Orthorhombic Y2BC3 from first principles

This crystal was derived from YB2 (P6/mmm) by replacing 75% of the B by C in an ordered pattern.

The geometry is from r2SCAN (our DFT code, 500 eV cutoff) under symmetry constraints. Single-point runs followed with RPA@r2SCAN (VASP). Values from PBEsol (our DFT code) follow a separate relaxation.

Computing times, on virtual CPUs of a shared AMD EPYC server
Method | k-points | One run
r2SCAN (our DFT code) | 19×19×19 | 4.4 min on 1 CPU
PBEsol (our DFT code) | 19×19×19 | 2.8 min on 1 CPU
r2SCAN+SOC (our DFT code) | 19×19×19 | 2.2 min on 4 CPUs
RPA@r2SCAN (VASP) | n/a | not given
One run is the wall time to compute the 6-atom cell from scratch, at fixed geometry with those k-points, plus any analysis of its bands, orbitals and charges, which differs between methods. The RPA's time for a cell covers about twenty starts of its program, on the primitive cell and several k-meshes, which count as one run.

A machine-learned potential finds that this structure, once disturbed, distorts and gains at least 271 meV per atom. The formation energy's elemental references include diamond-cubic C. The RPA's numerical error is about 5 meV per atom in a crystal with a clear gap and 15 in one without, or at times three times that, so it doesn't resolve smaller differences. The density of states is a broadened average over interpolated bands, and can be 20% or more from the value at the Fermi level itself. The k-mesh alone changes the proportions of a cell here by 45.7%, so axial ratios and single lattice constants are uncertain by about that much.

The crystal is orthorhombic (Imm2). Its primitive cell in POSCAR format:
Y2BC3
1.0
2.9646 0 0
1.4823 2.5528 4.0649
-1.4823 -2.5528 4.0649
C B Y
3 1 2
Direct
0.6627 0.5873 0.9127
0.6701 0.0799 0.4201
0.3411 0.9089 0.5911
0.3271 0.4229 0.0771
0.9995 0.0007 0.9997
0.9995 0.5003 0.4993

At 0 K, r2SCAN finds no imaginary vibration at the zone centre, though the machine-learned potential MACE-MPA-0 finds it unstable, with imaginary vibration at the zone centre (down to 158i cm⁻¹). In r2SCAN it is unstable against its elements.

Formation energy (eV/atom): r2SCAN gives 0.119, PBEsol gives 0.060, RPA@r2SCAN gives 0.125
Volume per atom (Å³): r2SCAN gives 10.25, PBEsol gives 9.98
Density of states within 0.4 eV of E_F (states/eV per atom): r2SCAN gives 0.24, PBEsol gives 0.25

It has no band gap in r2SCAN, and the states at the Fermi level are mainly Y d and C p.